CdHg7S6Se2 (P3m1)

CdHg7S6Se2 was built from CdZn7S6Se2 (P3m1; itself made from ZnS by substitution) by replacing Zn by Hg.

How was it computed?
We optimised the atoms and lattice with plane-wave r2SCAN in VASP, keeping the symmetry. We then ran the hybrid HSE06 (VASP) on the result. For comparison we relaxed it with PBEsol (VASP) and the machine-learned potential MACE-MPA-0.

Computing times, on virtual CPUs of a shared Intel Xeon server
Method | k-points | One run
r2SCAN (VASP) | 7×7×1 | not given
r2SCAN (GPAW) | 7×7×1 | 3.6 min on 8 CPUs
PBEsol (VASP) | 7×7×1 | not given
r2SCAN+D3(BJ) (GPAW) | 7×7×1 | 3.4 min on 8 CPUs
HSE06 (VASP) | 4×4×1 | not given
MACE-MPA-0 | n/a | under 1 s on 1 CPU
One run is the wall time to compute the 16-atom cell from scratch, at fixed geometry with those k-points, plus any analysis of its bands, orbitals and charges, which differs between methods.

Spin-orbit coupling is left out of the properties listed below, though the crystal holds Hg. The formation energy's elemental references include the S8 molecule.

Where are the atoms?
The crystal is trigonal (P3m1). Its primitive cell in extended XYZ format, in Å:
16
Lattice="4.2382 0 0 -2.1191 3.6704 0 0 0 27.7073" pbc="T T T"
S 2.119 1.223 12.909
S 0 2.447 6.179
S 0 0 9.509
S 0 0 2.766
S 0 0 23.385
S 0 0 16.305
Hg 2.119 1.223 10.328
Hg 0 2.447 3.6
Hg 0 0 0.208
Hg 2.119 1.223 24.215
Hg 0 2.447 17.119
Hg 0 0 20.827
Hg 0 0 13.722
Se 2.119 1.223 26.897
Se 0 2.447 19.81
Cd 0 0 6.953

Cd has 4 S at 2.56 to 2.57 Å.

What is known of its stability?
At 0 K, MACE-MPA-0 finds no imaginary vibration in a supercell of 64 atoms.

What does the calculation predict?
Method | Band gap (eV) | Formation energy (eV/atom) | Volume per atom (Å³) | Bulk modulus (GPa)
r2SCAN | 0.00 | −0.274 | 26.94 | n/a
HSE06 | 0.17 | n/a | n/a | n/a
PBEsol | 0.00 | −0.229 | 26.28 | n/a
MACE-MPA-0 | n/a | −0.215 | 27.97 | 46

It has no band gap in r2SCAN. In GPAW, r2SCAN gives a formation energy of −0.327 eV/atom.